Orthorhombic BaGd2O4 from first principles

The starting structure is Materials Project mp-17143.

VASP relaxed the atoms and the lattice in PBE+U, with PBE PAW potentials (O, Ba_sv_GW, Gd), a 520 eV cutoff, Gaussian smearing of 0.05 eV, U = 6 eV on Gd f and 2×7×2 k-points along the computed cell's own vectors. The spins are collinear and spin–orbit coupling is left out, so no moment has an orbital part. An atom's moment is the part within a sphere round it, so the atoms' moments needn't add up to the cell's. In a test, a search of spin orders like the one below ended with antiparallel spins for three in four known antiferromagnets, and with parallel ones for seven in eight ferromagnets.

Computing times, on virtual CPUs of a shared Intel Xeon server
Method | k-points | Work | Runs | Total CPU time
PBE+U (VASP) | 2×7×2 | 1 cell of 28 atoms, relaxed | 5 | 47 h
A total includes any relaxation, mostly from another method's geometry, and further runs for band edges, spin states, other properties or references, whose cells and meshes can differ.

The PBE+U formation energy is against the pure elements, each relaxed by the same method. It includes the fitted corrections of Wang et al. (2021) that the Materials Project uses: −0.687 eV for each O. In a test on known compounds, such values lay typically 0.05 eV per atom from measured enthalpies, and over 0.18 in one case of ten. It doesn't show whether the crystal is stable against other compounds.

The crystal is orthorhombic (Pnma). Its 28-atom cell in JSON:
{"lattice_angstrom": [[10.5824, 0.0, 0.0], [0.0, 3.5356, 0.0], [0.0, 0.0, 12.3589]], "species": ["O", "O", "O", "O", "O", "O", "O", "O", "O", "O", "O", "O", "O", "O", "O", "O", "Ba", "Ba", "Ba", "Ba", "Gd", "Gd", "Gd", "Gd", "Gd", "Gd", "Gd", "Gd"], "fractional": [[0.0721, 0.25, 0.075], [0.9279, 0.75, 0.925], [0.5721, 0.25, 0.425], [0.4279, 0.75, 0.575], [0.9821, 0.25, 0.717], [0.0179, 0.75, 0.283], [0.4821, 0.25, 0.783], [0.5179, 0.75, 0.217], [0.3816, 0.25, 0.0195], [0.6184, 0.75, 0.9805], [0.8816, 0.25, 0.4805], [0.1184, 0.75, 0.5195], [0.2098, 0.75, 0.8359], [0.7902, 0.25, 0.1641], [0.7098, 0.75, 0.6641], [0.2902, 0.25, 0.3359], [0.753, 0.75, 0.3523], [0.247, 0.25, 0.6477], [0.253, 0.75, 0.1477], [0.747, 0.25, 0.8523], [0.0752, 0.25, 0.8884], [0.9248, 0.75, 0.1116], [0.5752, 0.25, 0.6116], [0.4248, 0.75, 0.3884], [0.4224, 0.75, 0.8897], [0.5776, 0.25, 0.1103], [0.9224, 0.75, 0.6103], [0.0776, 0.25, 0.3897]]}

Spin moments in μB, in the same order of atoms:
PBE+U: 0.00 0.00 0.00 0.00 0.02 −0.02 0.02 −0.02 0.01 −0.01 0.01 −0.01 −0.01 0.01 −0.01 0.01 0.00 0.00 0.00 0.00 6.84 −6.84 6.84 −6.84 −6.84 6.84 −6.84 6.84

Property | Method and value
Net spin moment of the 28-atom cell | PBE+U gives 0.00 μB
Formation energy | PBE+U gives −3.608 eV/atom
Volume | PBE+U gives 16.51 Å³ per atom

In PBE+U the state given has antiparallel spins that cancel, and a gap at the computed k-points. Its spins started with sizes of 7 μB on Gd. The crystal was first relaxed from a start with parallel spins, and two other patterns of signs were then tried at that geometry. The lower lay 1 meV per atom of Gd below the first state, so it was relaxed in its turn and is the one given. The first had parallel spins, with a net moment of 56.00 μB for this cell. So small a difference leaves the true order open. The relaxation kept the symmetry of the atoms and their starting spins. Any distortions of under 0.02 Å were then averaged out.